Relaxed structures: Ta2O5

In Ta2O5, a fraction x of the Ta atoms was replaced by Nb. Every composition used one cell of 14 atoms with 4 of these sites, and the atoms and the lattice relaxed.

Ta2O5 (Pbam), relaxed in r2SCAN (VASP):
{"group": "Pbam", "cell": {"a": 5.633, "b": 12.042, "c": 3.569}, "sites": [["O", "2b", 0, 0, 0.5], ["O", "4g", 0.228, 0.3854, 0], ["O", "4h", 0.1017, 0.2314, 0.5], ["Ta", "4h", 0.1572, 0.8587, 0.5]]}
